Relaxed structures: TiNbO4

One point defect at a time was put into TiNbO4: O vacancy (next to 2 Nb and 1 Ti); Ti vacancy; Nb vacancy. The perfect cell has 24 atoms. Its lattice was held, and the atoms relaxed.

A neutral O vacancy (next to 2 Nb and 1 Ti) in TiNbO4 (Cmmm), 24-atom cell, relaxed in LDA (GPAW):
{"group": "Imm2", "cell": {"a": 6.555, "b": 11.754, "c": 6.674}, "sites": [["Nb", "4d", 0, 0.1112, 0.9838], ["Nb", "4d", 0, 0.368, 0.9995], ["O", "2a", 0, 0, 0.2074], ["O", "2b", 0, 0.5, 0.2021], ["O", "2b", 0, 0.5, 0.8027], ["O", "4d", 0, 0.2497, 0.2035], ["O", "4d", 0, 0.2545, 0.7944], ["O", "8e", 0.1976, 0.1215, 0.5116], ["O", "8e", 0.2013, 0.3686, 0.5025], ["Ti", "2a", 0, 0, 0.4975], ["Ti", "2b", 0, 0.5, 0.4887], ["Ti", "4d", 0, 0.2534, 0.4933]]}

A neutral Ti vacancy in TiNbO4 (Cmmm), 24-atom cell, relaxed in LDA (GPAW):
{"group": "Immm", "cell": {"a": 6.555, "b": 6.674, "c": 11.754}, "sites": [["Nb", "4i", 0, 0, 0.1196], ["Nb", "4i", 0, 0, 0.3735], ["O", "4g", 0, 0.1877, 0], ["O", "4h", 0, 0.1958, 0.5], ["O", "8l", 0, 0.1993, 0.2483], ["O", "8m", 0.1955, 0.5, 0.3786], ["O", "8m", 0.212, 0.5, 0.1415], ["Ti", "2b", 0, 0.5, 0.5], ["Ti", "4j", 0, 0.5, 0.238]]}

A neutral Nb vacancy in TiNbO4 (Cmmm), 24-atom cell, relaxed in LDA (GPAW):
{"group": "Immm", "cell": {"a": 6.555, "b": 6.674, "c": 11.754}, "sites": [["Nb", "2c", 0, 0, 0.5], ["Nb", "4i", 0, 0, 0.2292], ["O", "4e", 0.1863, 0.5, 0.5], ["O", "4f", 0.1953, 0.5, 0], ["O", "8l", 0, 0.1967, 0.3767], ["O", "8l", 0, 0.2154, 0.1358], ["O", "8m", 0.2, 0.5, 0.2489], ["Ti", "4j", 0, 0.5, 0.1269], ["Ti", "4j", 0, 0.5, 0.3852]]}
